Relaxed structures: AlB2

Biaxial strain was applied to AlB2 in the (10-10) plane. Positive strain is tensile. The atoms and the rest of the lattice relaxed, so that the only stress is the imposed one.

AlB2 (P6/mmm), +0.75% biaxial strain in the (10-10) plane, relaxed in PBEsol (VASP):
{"group": "Cmmm", "cell": {"a": 3.024, "b": 5.19, "c": 3.281}, "sites": [["Al", "2a", 0, 0, 0], ["B", "4j", 0, 0.3331, 0.5]]}

AlB2 (P6/mmm), +1.5% biaxial strain in the (10-10) plane, relaxed in PBEsol (VASP):
{"group": "Cmmm", "cell": {"a": 3.046, "b": 5.18, "c": 3.305}, "sites": [["Al", "2a", 0, 0, 0], ["B", "4j", 0, 0.3329, 0.5]]}

AlB2 (P6/mmm), +2.25% biaxial strain in the (10-10) plane, relaxed in PBEsol (VASP):
{"group": "Cmmm", "cell": {"a": 3.069, "b": 5.172, "c": 3.33}, "sites": [["Al", "2a", 0, 0, 0], ["B", "4j", 0, 0.3328, 0.5]]}

AlB2 (P6/mmm), +2.25% biaxial strain in the (10-10) plane, other dimensions held, relaxed in PBEsol (VASP):
{"group": "Cmmm", "cell": {"a": 3.069, "b": 5.198, "c": 3.33}, "sites": [["Al", "2a", 0, 0, 0], ["B", "4j", 0, 0.3329, 0.5]]}
